Relaxed structures: BaO2

Films of BaO2 with (001) faces were cut to different thicknesses. Each has the bulk's composition, and bare surfaces. The in-plane lattice was held at the bulk's, and all atoms relaxed.

BaO2 (I4/mmm), relaxed in PBE (Quantum ESPRESSO):
{"group": "I4/mmm", "cell": {"a": 3.85, "c": 6.966}, "sites": [["Ba", "2a", 0, 0, 0], ["O", "4e", 0, 0, 0.3922]]}

BaO2 (I4/mmm), relaxed in PW91 (SIESTA):
{"group": "I4/mmm", "cell": {"a": 3.846, "c": 6.961}, "sites": [["Ba", "2a", 0, 0, 0], ["O", "4e", 0, 0, 0.3912]]}

The (001) surface of BaO2 (I4/mmm), 3.5 Å film, relaxed in PBE (Quantum ESPRESSO):
3
Lattice="3.8503 0 0 0 3.8503 0 0 0 14.4992" pbc="T T F"
O 0 0 6.489
Ba 1.925 1.925 7.25
O 0 0 8.01

The (001) surface of BaO2 (I4/mmm), 3.5 Å film, relaxed in PW91 (SIESTA):
3
Lattice="3.846 0 0 0 3.846 0 0 0 14.4992" pbc="T T F"
O 0 0 6.479
Ba 1.923 1.923 7.25
O 0 0 8.021

The (001) surface of BaO2 (I4/mmm), 6.9 Å film, relaxed in PBE (Quantum ESPRESSO):
6
Lattice="3.8503 0 0 0 3.8503 0 0 0 17.9582" pbc="T T F"
O 0 0 6.489
Ba 1.925 1.925 7.276
O 0 0 8
O 1.925 1.925 9.958
Ba 0 0 10.682
O 1.925 1.925 11.469

The (001) surface of BaO2 (I4/mmm), 6.9 Å film, relaxed in PW91 (SIESTA):
6
Lattice="3.846 0 0 0 3.846 0 0 0 17.9582" pbc="T T F"
O 0 0 6.482
Ba 1.923 1.923 7.282
O 0 0 8.01
O 1.923 1.923 9.949
Ba 0 0 10.676
O 1.923 1.923 11.476

The (001) surface of BaO2 (I4/mmm), 10.4 Å film, relaxed in PBE (Quantum ESPRESSO):
9
Lattice="3.8503 0 0 0 3.8503 0 0 0 21.4173" pbc="T T F"
O 0 0 6.473
Ba 1.925 1.925 7.258
O 0 0 7.985
O 1.925 1.925 9.959
Ba 0 0 10.709
O 1.925 1.925 11.458
O 0 0 13.432
Ba 1.925 1.925 14.16
O 0 0 14.944

The (001) surface of BaO2 (I4/mmm), 10.4 Å film, relaxed in PW91 (SIESTA):
9
Lattice="3.846 0 0 0 3.846 0 0 0 21.4173" pbc="T T F"
O 0 0 6.473
Ba 1.923 1.923 7.268
O 0 0 8.001
O 1.923 1.923 9.952
Ba 0 0 10.709
O 1.923 1.923 11.465
O 0 0 13.417
Ba 1.923 1.923 14.15
O 0 0 14.944

The (001) surface of BaO2 (I4/mmm), 13.8 Å film, relaxed in PBE (Quantum ESPRESSO):
12
Lattice="3.8503 0 0 0 3.8503 0 0 0 24.8764" pbc="T T F"
O 0 0 6.459
Ba 1.925 1.925 7.244
O 0 0 7.971
O 1.925 1.925 9.942
Ba 0 0 10.69
O 1.925 1.925 11.443
O 0 0 13.433
Ba 1.925 1.925 14.187
O 0 0 14.934
O 1.925 1.925 16.905
Ba 0 0 17.633
O 1.925 1.925 18.417

The (001) surface of BaO2 (I4/mmm), 13.8 Å film, relaxed in PW91 (SIESTA):
12
Lattice="3.846 0 0 0 3.846 0 0 0 24.8764" pbc="T T F"
O 0 0 6.465
Ba 1.923 1.923 7.261
O 0 0 7.994
O 1.923 1.923 9.944
Ba 0 0 10.695
O 1.923 1.923 11.458
O 0 0 13.419
Ba 1.923 1.923 14.181
O 0 0 14.932
O 1.923 1.923 16.882
Ba 0 0 17.615
O 1.923 1.923 18.411
